Relaxed structures: Ga4Al3P7

In Ga4Al3P7, one Ga atom in 8 (site 1 of 2) was replaced by Si, Ge or Sn. All runs used one cell of 28 atoms, in which the atoms and the lattice relaxed.

Ga4Al3P7 (Imm2), relaxed in r2SCAN:
{"group": "Imm2", "cell": {"a": 3.865, "b": 27.052, "c": 5.462}, "sites": [["Al", "2b", 0, 0.5, 0.0001], ["Al", "4d", 0, 0.357, 0.9997], ["Ga", "4d", 0, 0.0714, 0], ["Ga", "4d", 0, 0.2144, 0.0001], ["P", "2a", 0, 0, 0.2501], ["P", "4d", 0, 0.1429, 0.2499], ["P", "4d", 0, 0.2856, 0.2503], ["P", "4d", 0, 0.4285, 0.2498]]}

Ga4Al3P7 (Imm2), relaxed in PBEsol:
{"group": "Imm2", "cell": {"a": 3.857, "b": 26.997, "c": 5.451}, "sites": [["Al", "2b", 0, 0.5, 0.0001], ["Al", "4d", 0, 0.3569, 0.9998], ["Ga", "4d", 0, 0.0714, 0], ["Ga", "4d", 0, 0.2143, 0.0001], ["P", "2a", 0, 0, 0.2497], ["P", "4d", 0, 0.1429, 0.2494], ["P", "4d", 0, 0.2855, 0.2506], ["P", "4d", 0, 0.4285, 0.2503]]}

Ga4Al3P7 (Imm2), relaxed in r2SCAN+D3(BJ)-ATM:
{"group": "Imm2", "cell": {"a": 3.852, "b": 26.961, "c": 5.443}, "sites": [["Al", "2a", 0, 0, 0.0001], ["Al", "4d", 0, 0.143, 0.9998], ["Ga", "4d", 0, 0.2856, 0.0001], ["Ga", "4d", 0, 0.4286, 0], ["P", "2b", 0, 0.5, 0.2501], ["P", "4d", 0, 0.0715, 0.2499], ["P", "4d", 0, 0.2144, 0.2504], ["P", "4d", 0, 0.3571, 0.2498]]}

Si substituting for Ga (site 1 of 2) in Ga4Al3P7 (Imm2), 1 in 8, relaxed in r2SCAN:
28
Lattice="-3.8757 0.0014 -5.4364 -3.8755 -0.0037 5.4363 -1.9338 13.4327 -2.7246" pbc="T T T"
Al -3.896 9.621 -5.437
Al -7.725 13.41 -5.437
Al -3.893 13.405 -5.438
P -3.875 0.004 -4.066
P -3.873 3.846 -4.084
P -3.863 7.691 -4.092
P -7.701 11.512 -4.003
P -3.92 11.513 -4.002
Ga -5.813 7.707 -2.753
Al -5.815 3.851 -2.741
Si -5.811 11.512 -2.71
Ga -1.934 11.515 -2.695
P -5.824 1.916 -1.376
P -1.924 1.904 -1.374
P -5.815 5.787 -1.377
P -1.933 5.754 -1.368
P -1.935 9.592 -1.355
P -5.812 9.674 -1.362
P -5.809 13.35 -1.362
Ga -7.749 1.919 -0.006
Ga -3.875 1.882 -0.033
Ga -3.875 5.743 -0.024
Ga -7.748 5.763 -0.019
Al -3.851 9.612 -0.001
P -3.876 3.809 1.342
P -3.885 7.676 1.341
Al -5.809 3.828 2.698
Ga -5.811 7.667 2.709

Si substituting for Ga (site 1 of 2) in Ga4Al3P7 (Imm2), 1 in 8, relaxed in PBEsol:
28
Lattice="-3.8675 0.0008 -5.4263 -3.8658 -0.0039 5.4251 -1.9283 13.4019 -2.719" pbc="T T T"
Al -3.888 9.599 -5.427
Al -7.706 13.379 -5.426
Al -3.884 13.373 -5.427
P -3.867 0.007 -4.062
P -3.863 3.839 -4.079
P -3.853 7.671 -4.083
P -7.683 11.484 -3.993
P -3.91 11.486 -3.99
Al -5.802 3.844 -2.737
Ga -5.8 7.692 -2.749
Si -5.797 11.485 -2.702
Ga -1.929 11.489 -2.687
P -5.811 1.913 -1.372
P -1.919 1.899 -1.369
P -1.928 5.742 -1.364
P -5.801 5.779 -1.374
P -5.797 9.649 -1.359
P -1.93 9.567 -1.358
P -5.794 13.321 -1.359
Ga -7.731 1.917 -0.008
Ga -3.865 1.874 -0.033
Ga -7.73 5.75 -0.021
Ga -3.866 5.727 -0.025
Al -3.84 9.589 -0.001
P -3.866 3.798 1.336
P -3.875 7.653 1.338
Al -5.794 3.818 2.691
Ga -5.796 7.646 2.701

Si substituting for Ga (site 1 of 2) in Ga4Al3P7 (Imm2), 1 in 8, relaxed in r2SCAN+D3(BJ)-ATM:
28
Lattice="-3.8615 0.0015 -5.4179 -3.8619 -0.0039 5.4182 -1.9264 13.3864 -2.7157" pbc="T T T"
Al -3.881 9.587 -5.419
Al -7.697 13.364 -5.419
Al -3.878 13.359 -5.42
P -3.861 0.004 -4.052
P -3.858 3.833 -4.071
P -3.848 7.665 -4.077
P -7.673 11.472 -3.99
P -3.905 11.474 -3.989
Al -5.794 3.838 -2.731
Ga -5.792 7.682 -2.743
Si -5.789 11.472 -2.701
Ga -1.927 11.475 -2.687
P -5.803 1.909 -1.371
P -1.917 1.897 -1.369
P -1.926 5.734 -1.364
P -5.794 5.768 -1.372
P -5.791 9.64 -1.357
P -1.928 9.559 -1.352
P -5.788 13.304 -1.358
Ga -7.721 1.913 -0.006
Ga -3.861 1.874 -0.032
Ga -7.72 5.743 -0.019
Ga -3.861 5.723 -0.023
Al -3.837 9.579 -0.001
P -3.862 3.795 1.338
P -3.871 7.649 1.336
Al -5.788 3.814 2.689
Ga -5.79 7.64 2.699

Ge substituting for Ga (site 1 of 2) in Ga4Al3P7 (Imm2), 1 in 8, relaxed in r2SCAN:
28
Lattice="-3.8797 0.0002 -5.4712 -3.8801 -0.0003 5.4715 -1.9397 13.4862 -2.7363" pbc="T T T"
Ga -3.879 1.927 -5.47
P -3.879 0.005 -4.078
P -3.878 3.855 -4.103
P -3.872 7.702 -4.106
P -7.817 11.558 -4.104
P -3.822 11.558 -4.104
Al -5.824 3.86 -2.751
Ga -5.821 7.702 -2.762
Ge -5.82 11.561 -2.752
Al -5.823 0.005 -2.731
Al -1.936 0.004 -2.73
Ga -1.939 7.703 -2.735
Ga -1.939 11.56 -2.693
P -5.828 1.933 -1.373
P -1.932 1.93 -1.371
P -5.822 5.789 -1.376
P -1.938 5.781 -1.367
P -5.82 9.619 -1.351
P -1.94 9.628 -1.346
Ga -3.881 1.929 -0.025
Ga -7.756 5.78 -0.01
Ga -3.884 5.776 -0.014
Al -7.756 9.626 0.002
Al -3.883 9.626 0.001
P -3.88 0.015 1.39
P -3.882 3.848 1.36
P -3.888 7.7 1.363
Al -5.816 3.856 2.725

Ge substituting for Ga (site 1 of 2) in Ga4Al3P7 (Imm2), 1 in 8, relaxed in PBEsol:
28
Lattice="-3.8706 0.0007 -5.4543 -3.8722 -0.0007 5.4554 -1.9354 13.459 -2.7289" pbc="T T T"
Ga -3.87 1.925 -5.454
Al -3.871 9.608 -5.452
P -3.871 0.008 -4.07
P -3.869 3.848 -4.094
P -3.862 7.684 -4.093
P -7.793 11.535 -4.082
P -3.821 11.534 -4.082
Ga -5.807 7.687 -2.756
Al -5.807 0.004 -2.721
Al -1.935 0.003 -2.721
Al -5.81 3.855 -2.743
Ge -5.807 11.537 -2.742
Ga -1.935 11.537 -2.681
P -5.817 1.93 -1.367
P -1.926 1.926 -1.366
P -5.809 5.781 -1.37
P -1.934 5.772 -1.362
P -5.807 9.603 -1.35
P -1.936 9.607 -1.347
Ga -3.872 1.924 -0.028
Ga -7.739 5.767 -0.011
Ga -3.874 5.762 -0.015
Al -3.871 9.606 0.003
P -3.872 0.01 1.381
P -3.873 3.839 1.352
P -3.881 7.681 1.36
Al -5.803 3.85 2.716
Ga -5.806 7.686 2.727

Ge substituting for Ga (site 1 of 2) in Ga4Al3P7 (Imm2), 1 in 8, relaxed in r2SCAN+D3(BJ)-ATM:
28
Lattice="-3.866 0.0002 -5.4513 -3.8664 -0.0003 5.4516 -1.933 13.4363 -2.7262" pbc="T T T"
Ga -3.865 1.92 -5.45
P -3.866 0.005 -4.063
P -3.864 3.841 -4.089
P -3.857 7.674 -4.091
P -7.788 11.515 -4.086
P -3.81 11.515 -4.085
Ga -5.8 7.675 -2.754
Al -5.802 0.004 -2.721
Al -1.93 0.003 -2.72
Al -5.803 3.846 -2.741
Ga -1.932 7.675 -2.725
Ge -5.799 11.519 -2.743
Ga -1.932 11.517 -2.68
P -5.808 1.926 -1.368
P -1.924 1.922 -1.366
P -5.801 5.769 -1.371
P -1.931 5.76 -1.362
P -5.8 9.587 -1.348
P -1.933 9.591 -1.341
Ga -3.867 1.921 -0.026
Ga -7.729 5.758 -0.01
Ga -3.87 5.754 -0.015
Al -7.729 9.592 0.002
Al -3.869 9.591 0.002
P -3.867 0.012 1.383
P -3.868 3.833 1.354
P -3.875 7.671 1.358
Al -5.795 3.842 2.715

Sn substituting for Ga (site 1 of 2) in Ga4Al3P7 (Imm2), 1 in 8, relaxed in r2SCAN:
28
Lattice="-3.8837 -0.0006 -5.5046 -3.8873 0.0005 5.5071 -1.9418 13.5814 -2.7509" pbc="T T T"
Ga -3.884 1.95 -5.502
Al -3.892 9.641 -5.507
P -7.902 11.639 -4.229
P -3.75 11.638 -4.236
P -3.886 0.008 -4.121
P -3.885 3.878 -4.121
P -3.885 7.731 -4.12
Al -1.952 0.057 -2.752
Al -5.827 3.872 -2.756
Ga -5.827 7.671 -2.768
Ga -1.942 7.746 -2.751
Al -5.817 0.051 -2.749
Sn -5.824 11.646 -2.748
Ga -1.941 11.641 -2.713
P -5.827 1.953 -1.363
P -1.944 1.967 -1.368
P -5.827 5.784 -1.361
P -1.944 5.824 -1.369
P -1.944 9.69 -1.372
P -5.828 9.54 -1.312
Ga -3.885 2.029 -0.012
Ga -7.771 5.805 -0.001
Ga -3.885 5.831 -0.001
Al -3.876 9.65 0
P -3.886 0.164 1.449
P -3.886 3.921 1.393
P -3.886 7.748 1.39
Al -5.829 3.896 2.75

Sn substituting for Ga (site 1 of 2) in Ga4Al3P7 (Imm2), 1 in 8, relaxed in PBEsol:
28
Lattice="-3.876 -0.0001 -5.4899 -3.879 0.0002 5.4921 -1.9383 13.5453 -2.7446" pbc="T T T"
Ga -3.876 1.947 -5.488
Al -3.888 9.616 -5.492
P -7.888 11.609 -4.213
P -3.742 11.608 -4.218
P -3.877 0.011 -4.113
P -3.877 3.868 -4.113
P -3.875 7.707 -4.108
Al -5.816 3.863 -2.751
Ga -5.815 7.651 -2.766
Al -5.803 0.051 -2.742
Al -1.95 0.056 -2.743
Ga -1.938 7.724 -2.745
Sn -5.814 11.615 -2.743
Ga -1.938 11.611 -2.698
P -5.818 1.95 -1.357
P -1.937 1.963 -1.362
P -5.816 5.772 -1.356
P -1.939 5.811 -1.364
P -1.939 9.662 -1.372
P -5.816 9.517 -1.312
Ga -3.877 2.023 -0.017
Ga -7.755 5.79 -0.004
Ga -3.877 5.815 -0.005
Al -3.865 9.624 0
P -3.878 0.161 1.441
P -3.878 3.91 1.386
P -3.88 7.724 1.387
Al -5.817 3.887 2.741

Sn substituting for Ga (site 1 of 2) in Ga4Al3P7 (Imm2), 1 in 8, relaxed in r2SCAN+D3(BJ)-ATM:
28
Lattice="-3.8698 -0.0007 -5.4843 -3.8738 0.0007 5.4872 -1.935 13.5309 -2.7404" pbc="T T T"
Ga -3.87 1.943 -5.482
Al -3.88 9.606 -5.487
P -7.873 11.596 -4.211
P -3.737 11.595 -4.219
P -3.872 0.008 -4.107
P -3.872 3.863 -4.106
P -3.871 7.702 -4.104
Ga -5.806 7.643 -2.759
Al -5.795 0.05 -2.739
Al -1.946 0.056 -2.741
Al -5.806 3.858 -2.746
Ga -1.935 7.717 -2.741
Sn -5.803 11.603 -2.737
Ga -1.934 11.598 -2.701
P -5.807 1.946 -1.357
P -1.936 1.96 -1.362
P -5.807 5.763 -1.355
P -1.937 5.803 -1.363
P -1.937 9.654 -1.367
P -5.808 9.506 -1.308
Ga -3.871 2.021 -0.013
Ga -7.744 5.784 -0.001
Ga -3.871 5.81 -0.002
Al -3.861 9.614 0
P -3.873 0.162 1.443
P -3.872 3.906 1.388
P -3.873 7.719 1.386
Al -5.809 3.882 2.741
